Relaxed structures: SrCa3Ge2

In SrCa3Ge2, a fraction x of the Ge atoms was replaced by Si. Every composition used one cell of 12 atoms with 4 of these sites, and the atoms and the lattice relaxed.

SrCa3Ge2 (Pmc21), relaxed in PBEsol (GPAW):
{"group": "Pmc2_1", "cell": {"a": 4.863, "b": 9.014, "c": 7.807}, "sites": [["Ca", "2a", 0, 0.329, 0.6321], ["Ca", "2b", 0.5, 0.1804, 0.3294], ["Ca", "2b", 0.5, 0.4277, 0.9579], ["Ge", "2a", 0, 0.3572, 0.2425], ["Ge", "2b", 0.5, 0.1479, 0.7211], ["Sr", "2a", 0, 0.0695, 0.9999]]}

SrCa3Ge2 (Pmc21), relaxed in N12 (VASP):
{"group": "Pmc2_1", "cell": {"a": 4.898, "b": 9.047, "c": 7.67}, "sites": [["Ca", "2a", 0, 0.3279, 0.6386], ["Ca", "2b", 0.5, 0.1816, 0.3227], ["Ca", "2b", 0.5, 0.4348, 0.9595], ["Ge", "2a", 0, 0.3572, 0.2406], ["Ge", "2b", 0.5, 0.1479, 0.7224], ["Sr", "2a", 0, 0.0633, 0.9991]]}

Sr2Ca6SiGe3 (Pm), relaxed in PBEsol (GPAW):
{"group": "Pm", "cell": {"a": 7.795, "b": 4.857, "c": 9.008, "beta": 90.03}, "sites": [["Ca", "1a", 0.3684, 0, 0.6709], ["Ca", "1a", 0.8678, 0, 0.329], ["Ca", "1b", 0.0408, 0.5, 0.5725], ["Ca", "1b", 0.1709, 0.5, 0.1806], ["Ca", "1b", 0.543, 0.5, 0.4289], ["Ca", "1b", 0.671, 0.5, 0.8191], ["Ge", "1a", 0.2577, 0, 0.3574], ["Ge", "1b", 0.2788, 0.5, 0.852], ["Ge", "1b", 0.7788, 0.5, 0.1478], ["Si", "1a", 0.7571, 0, 0.6425], ["Sr", "1a", 0.5, 0, 0.0694], ["Sr", "1a", 0.9999, 0, 0.93]]}

Sr2Ca6SiGe3 (Pm), relaxed in r2SCAN (VASP):
{"group": "Pm", "cell": {"a": 7.907, "b": 4.894, "c": 9.063, "beta": 90.05}, "sites": [["Ca", "1a", 0.3695, 0, 0.6699], ["Ca", "1a", 0.8696, 0, 0.3297], ["Ca", "1b", 0.0414, 0.5, 0.574], ["Ca", "1b", 0.1691, 0.5, 0.18], ["Ca", "1b", 0.5434, 0.5, 0.4271], ["Ca", "1b", 0.669, 0.5, 0.8201], ["Ge", "1a", 0.2566, 0, 0.3564], ["Ge", "1b", 0.2795, 0.5, 0.8512], ["Ge", "1b", 0.7795, 0.5, 0.1487], ["Si", "1a", 0.7561, 0, 0.6433], ["Sr", "1a", 0.0003, 0, 0.929], ["Sr", "1a", 0.5002, 0, 0.0707]]}

Sr2Ca6SiGe3 (Pm), relaxed in N12 (VASP):
{"group": "Pm", "cell": {"a": 7.635, "b": 4.876, "c": 9.0, "beta": 90.09}, "sites": [["Ca", "1a", 0.1407, 0, 0.3302], ["Ca", "1a", 0.6341, 0, 0.6714], ["Ca", "1b", 0.3209, 0.5, 0.8163], ["Ca", "1b", 0.4583, 0.5, 0.4376], ["Ca", "1b", 0.8225, 0.5, 0.1815], ["Ca", "1b", 0.9622, 0.5, 0.5658], ["Ge", "1a", 0.7411, 0, 0.3578], ["Ge", "1b", 0.2231, 0.5, 0.1481], ["Ge", "1b", 0.722, 0.5, 0.8508], ["Si", "1a", 0.2413, 0, 0.6435], ["Sr", "1a", 0.0003, 0, 0.9345], ["Sr", "1a", 0.4992, 0, 0.0625]]}

SrCa3SiGe (Pm), relaxed in PBEsol (GPAW):
{"group": "Pm", "cell": {"a": 7.785, "b": 4.849, "c": 9.0, "beta": 90.01}, "sites": [["Ca", "1a", 0.3683, 0, 0.671], ["Ca", "1a", 0.8674, 0, 0.3284], ["Ca", "1b", 0.0408, 0.5, 0.5725], ["Ca", "1b", 0.1702, 0.5, 0.1805], ["Ca", "1b", 0.5435, 0.5, 0.4282], ["Ca", "1b", 0.6712, 0.5, 0.8194], ["Ge", "1a", 0.2578, 0, 0.3574], ["Ge", "1b", 0.2787, 0.5, 0.8523], ["Si", "1a", 0.7574, 0, 0.6423], ["Si", "1b", 0.7792, 0.5, 0.1476], ["Sr", "1a", 0.5007, 0, 0.0696], ["Sr", "1a", 0.9992, 0, 0.9309]]}

SrCa3SiGe (Pm), relaxed in N12 (VASP):
{"group": "Pm", "cell": {"a": 7.612, "b": 4.848, "c": 8.956, "beta": 90.05}, "sites": [["Ca", "1a", 0.1417, 0, 0.3277], ["Ca", "1a", 0.6336, 0, 0.6714], ["Ca", "1b", 0.3199, 0.5, 0.819], ["Ca", "1b", 0.4563, 0.5, 0.435], ["Ca", "1b", 0.8268, 0.5, 0.1806], ["Ca", "1b", 0.9623, 0.5, 0.5655], ["Ge", "1a", 0.7418, 0, 0.3573], ["Ge", "1b", 0.7219, 0.5, 0.8515], ["Si", "1a", 0.2402, 0, 0.643], ["Si", "1b", 0.2222, 0.5, 0.1485], ["Sr", "1a", 0.0017, 0, 0.9367], ["Sr", "1a", 0.4973, 0, 0.0639]]}

Sr2Ca6Si3Ge (Pm), relaxed in PBEsol (GPAW):
{"group": "Pm", "cell": {"a": 7.775, "b": 4.842, "c": 8.994, "beta": 90.03}, "sites": [["Ca", "1a", 0.3679, 0, 0.6716], ["Ca", "1a", 0.8673, 0, 0.3283], ["Ca", "1b", 0.0412, 0.5, 0.5732], ["Ca", "1b", 0.1704, 0.5, 0.1801], ["Ca", "1b", 0.5435, 0.5, 0.4282], ["Ca", "1b", 0.6705, 0.5, 0.8196], ["Ge", "1a", 0.2581, 0, 0.3575], ["Si", "1a", 0.7575, 0, 0.6423], ["Si", "1b", 0.2791, 0.5, 0.8525], ["Si", "1b", 0.7791, 0.5, 0.1473], ["Sr", "1a", 0.5, 0, 0.0686], ["Sr", "1a", 0.9998, 0, 0.9307]]}

Sr2Ca6Si3Ge (Pm), relaxed in r2SCAN (VASP):
{"group": "Pm", "cell": {"a": 7.895, "b": 4.885, "c": 9.059, "beta": 90.05}, "sites": [["Ca", "1a", 0.3692, 0, 0.6704], ["Ca", "1a", 0.8692, 0, 0.3292], ["Ca", "1b", 0.0416, 0.5, 0.5746], ["Ca", "1b", 0.1688, 0.5, 0.18], ["Ca", "1b", 0.5436, 0.5, 0.4265], ["Ca", "1b", 0.6686, 0.5, 0.8201], ["Ge", "1a", 0.257, 0, 0.3565], ["Si", "1a", 0.7564, 0, 0.6432], ["Si", "1b", 0.2797, 0.5, 0.8516], ["Si", "1b", 0.7798, 0.5, 0.1483], ["Sr", "1a", 0.0001, 0, 0.9296], ["Sr", "1a", 0.5001, 0, 0.07]]}

Sr2Ca6Si3Ge (Pm), relaxed in N12 (VASP):
{"group": "Pm", "cell": {"a": 7.581, "b": 4.825, "c": 8.916, "beta": 90.08}, "sites": [["Ca", "1a", 0.1417, 0, 0.3276], ["Ca", "1a", 0.6357, 0, 0.6738], ["Ca", "1b", 0.3234, 0.5, 0.8199], ["Ca", "1b", 0.4566, 0.5, 0.4358], ["Ca", "1b", 0.8249, 0.5, 0.1779], ["Ca", "1b", 0.9606, 0.5, 0.5677], ["Ge", "1a", 0.7407, 0, 0.3577], ["Si", "1a", 0.241, 0, 0.6436], ["Si", "1b", 0.2221, 0.5, 0.1478], ["Si", "1b", 0.7211, 0.5, 0.851], ["Sr", "1a", 0.4985, 0, 0.0614], ["Sr", "1a", 0.9996, 0, 0.9357]]}

SrCa3Si2 (Pmc21), relaxed in PBEsol (GPAW):
{"group": "Pmc2_1", "cell": {"a": 4.836, "b": 8.987, "c": 7.763}, "sites": [["Ca", "2a", 0, 0.3285, 0.6323], ["Ca", "2b", 0.5, 0.1806, 0.3292], ["Ca", "2b", 0.5, 0.4281, 0.9578], ["Si", "2a", 0, 0.3578, 0.2423], ["Si", "2b", 0.5, 0.1474, 0.721], ["Sr", "2a", 0, 0.0691, 0.0003]]}

SrCa3Si2 (Pmc21), relaxed in r2SCAN (VASP):
{"group": "Pmc2_1", "cell": {"a": 4.881, "b": 9.058, "c": 7.887}, "sites": [["Ca", "2a", 0, 0.3293, 0.6307], ["Ca", "2b", 0.5, 0.1801, 0.331], ["Ca", "2b", 0.5, 0.4264, 0.9575], ["Si", "2a", 0, 0.3569, 0.2434], ["Si", "2b", 0.5, 0.1483, 0.7203], ["Sr", "2a", 0, 0.0704, 0]]}

SrCa3Si2 (Pmc21), relaxed in N12 (VASP):
{"group": "Pmc2_1", "cell": {"a": 4.808, "b": 8.871, "c": 7.545}, "sites": [["Ca", "2a", 0, 0.3285, 0.6381], ["Ca", "2b", 0.5, 0.18, 0.3228], ["Ca", "2b", 0.5, 0.4355, 0.9596], ["Si", "2a", 0, 0.3566, 0.2414], ["Si", "2b", 0.5, 0.1492, 0.7217], ["Sr", "2a", 0, 0.0631, 0.9993]]}
